Orthorhombic Cr4Fe2AlGa from first principles

Cr4Fe2AlGa was built from Cr2FeAl (Immm) by making a 2 + 2 superlattice of Al and Ga (001) planes (on the ordered crystal's own axes).

Method
VASP relaxed the cell in r2SCAN, with PBE PAW potentials (Al, Cr, Fe, Ga_d), a 450 eV cutoff, Gaussian smearing of 0.1 eV. That geometry also served for SOGGA (VASP). A copy was also relaxed with PBEsol (VASP) and the machine-learned potential SevenNet-0.

Computing times, on virtual CPUs of a shared Intel Xeon server
Method | k-points | One run
r2SCAN (VASP) | 11×8×2 | not given
r2SCAN (GPAW) | 11×8×2 | 12 min on 8 CPUs
PBEsol (VASP) | 11×8×2 | not given
SOGGA (VASP) | 11×8×2 | not given
SevenNet-0 | n/a | under 1 s on 1 CPU
One run is the wall time to compute the 16-atom cell from scratch, at fixed geometry with those k-points, plus any analysis of its bands, orbitals and charges, which differs between methods.

The properties listed below are for a state with no moment on Cr or Fe. SOGGA is a GGA for solids, which keeps the gradient expansion to second order. The density of states is a broadened average over interpolated bands, and can be 20% or more from the value at the Fermi level itself.

Structure
The crystal is orthorhombic (Pmmn). Its primitive cell in POSCAR format:
Cr4Fe2AlGa
1.0
0 -2.8571 0
-3.8913 0 0
0 0 -16.3486
Ga Al Cr Fe
2 2 8 4
Direct
0 0.5 0
0.5 0 0.75
0 0.5 0.5001
0.5 0 0.2499
0 0 0.879
0 0 0.3795
0.5 0.5 0.1293
0.5 0.5 0.6292
0.5 0.5 0.871
0.5 0.5 0.3705
0 0 0.1208
0 0 0.6207
0.5 0 0
0.5 0 0.5
0 0.5 0.25
0 0.5 0.75

Stability
At 0 K, SevenNet-0 finds no imaginary vibration in a supercell of 64 atoms. In r2SCAN it is unstable against its elements.

Properties
Method | Formation energy (eV/atom) | Volume per atom (Å³) | Bulk modulus (GPa) | Density of states within 0.4 eV of E_F (states/eV per atom)
r2SCAN | 0.171 | 11.36 | n/a | 0.73
PBEsol | −0.106 | 11.28 | n/a | 0.83
SevenNet-0 | −0.150 | 11.71 | 211 | n/a
SOGGA | n/a | n/a | n/a | 0.84

It has no band gap in r2SCAN, and the states at the Fermi level are mainly Cr d and Fe d.